Relaxed structures: Ru4GeSi3

Biaxial strain was applied to Ru4GeSi3 in the (0001) plane. Positive strain is tensile. Indices refer to the conventional cell of the ordered crystal (R3). On the cubic axes of the simpler crystal in which Si and Ge aren't told apart, (0001) is of the type {111}. The atoms and the rest of the lattice relaxed, so that the only stress is the imposed one.

Ru4GeSi3 (R3), -1.5% biaxial strain in the (0001) plane, relaxed in r2SCAN (VASP):
{"group": "R3", "cell": {"a": 6.585, "c": 8.373}, "sites": [["Ge", "3a", 0, 0, 0.3397], ["Ru", "3a", 0, 0, 0.6313], ["Ru", "9b", 0.0055, 0.7516, 0.1213], ["Si", "9b", 0.1125, 0.3958, 0.555]]}

Ru4GeSi3 (R3), -1.5% biaxial strain in the (0001) plane, relaxed in PBEsol (VASP):
{"group": "R3", "cell": {"a": 6.558, "c": 8.34}, "sites": [["Ge", "3a", 0, 0, 0.3404], ["Ru", "3a", 0, 0, 0.6332], ["Ru", "9b", 0.0079, 0.7531, 0.1207], ["Si", "9b", 0.1115, 0.3958, 0.5548]]}

Ru4GeSi3 (R3), +1.5% biaxial strain in the (0001) plane, relaxed in r2SCAN (VASP):
{"group": "R3", "cell": {"a": 6.785, "c": 8.222}, "sites": [["Ge", "3a", 0, 0, 0.662], ["Ru", "3a", 0, 0, 0.3688], ["Ru", "9b", 0.0003, 0.7494, 0.877], ["Si", "9b", 0.0528, 0.2742, 0.1127]]}

Ru4GeSi3 (R3), +3% biaxial strain in the (0001) plane, relaxed in r2SCAN (VASP):
{"group": "R3", "cell": {"a": 6.885, "c": 8.157}, "sites": [["Ge", "3a", 0, 0, 0.6629], ["Ru", "3a", 0, 0, 0.3687], ["Ru", "9b", 0.0032, 0.7511, 0.8762], ["Si", "9b", 0.0542, 0.2754, 0.1133]]}

Ru4GeSi3 (R3), +3% biaxial strain in the (0001) plane, relaxed in PBEsol (VASP):
{"group": "R3", "cell": {"a": 6.858, "c": 8.106}, "sites": [["Ge", "3a", 0, 0, 0.662], ["Ru", "3a", 0, 0, 0.3662], ["Ru", "9b", 0.083, 0.6668, 0.5436], ["Si", "9b", 0.0526, 0.2749, 0.1137]]}

Ru4GeSi3 (R3), +3% biaxial strain in the (0001) plane, other dimensions held, relaxed in r2SCAN (VASP):
{"group": "R3", "cell": {"a": 6.885, "c": 8.293}, "sites": [["Ge", "3a", 0, 0, 0.6637], ["Ru", "3a", 0, 0, 0.3719], ["Ru", "9b", 0.0055, 0.7518, 0.8757], ["Si", "9b", 0.0553, 0.2755, 0.1124]]}

Ru4GeSi3 (R3), +3% biaxial strain in the (0001) plane, other dimensions held, relaxed in PBEsol (VASP):
{"group": "R3", "cell": {"a": 6.858, "c": 8.255}, "sites": [["Ge", "3a", 0, 0, 0.6628], ["Ru", "3a", 0, 0, 0.3697], ["Ru", "9b", 0.0023, 0.7503, 0.8765], ["Si", "9b", 0.0537, 0.2749, 0.1127]]}
